Ge5C3 (I-42m)

This crystal was derived from Si5C3 (I-42m; itself made from Si by substitution) by replacing Si by Ge.

r2SCAN: meta-GGA DFT (VASP), gave the structure
HSE06: hybrid DFT (VASP), at the r2SCAN geometry

Computing times, on virtual CPUs of a shared Intel Xeon server
Method | k-points | One run
r2SCAN (VASP) | 8×8×8 | not given
rSCAN (GPAW) | 8×8×8 | 2.4 min on 2 CPUs
SCAN+rVV10 (VASP) | 8×8×8 | not given
PBE0 (VASP) | 4×4×4 | not given
HSE06 (VASP) | 4×4×4 | not given
One run is the wall time to compute the 8-atom cell from scratch, at fixed geometry with those k-points, plus any analysis of its bands, orbitals and charges, which differs between methods.

The formation energy's elemental references include diamond-cubic C. A mobility here is the drift mobility that phonons alone allow, with no impurities, defects or alloy disorder; a Hall mobility can be 0.6 to 2 times that. It is from the Boltzmann equation at the r2SCAN geometry, with bands fitted to a separate HSE06 run and spin–orbit coupling added. The phonons and couplings are PBEsol's, as the program for them takes no meta-GGA. The phonons are adjusted to match the speeds of sound and zone-centre vibrations of r2SCAN (VASP), and PBEsol's permittivity is lowered by a rule tuned to measured ones. In tests with r2SCAN the mobility was 0.7 to 1.2 times the highest measured one for the purest crystals (Si, Ge, GaAs and InP). Across 33 crystals this ratio was typically 1.3, as it was with PBEsol, and between 0.8 and 5 in four cases out of five. A change of under about 10% can be numerical.

The crystal is tetragonal (I-42m). Its primitive cell in fractional coordinates:
a, b, c = 5.922, 5.922, 5.922 Å; α, β, γ = 131.48°, 131.48°, 71.06°
C 0.75 0.25 0.5
C 0.25 0.75 0.5
C 0.5 0.5 0
Ge 0.1433 0.1433 0.5554
Ge 0.5879 0.5879 0.4446
Ge 0.8567 0.4121 0
Ge 0.4121 0.8567 0
Ge 0 0 0

Method | Band gap (eV) | Formation energy (eV/atom) | Volume per atom (Å³) | Electron mobility at 300 K (mean over directions), in cm²/(V s)
r2SCAN | 0.47 | 0.493 | 14.27 | 3073
HSE06 | 0.96 | n/a | n/a | n/a

In r2SCAN the gap is direct; the valence edge is mainly C p and Ge p; the conduction edge is mainly C s and Ge p. PBE0 typically makes a semiconductor's gap 0.5 eV too wide. The hybrid PBE0 in the program VASP disagrees on the band gap, giving 1.61 eV. PBEsol in the program Quantum ESPRESSO disagrees on the band gap, giving 0.20 eV.

At 0 K, r2SCAN finds no imaginary vibration at the zone centre. In r2SCAN it is unstable against its elements.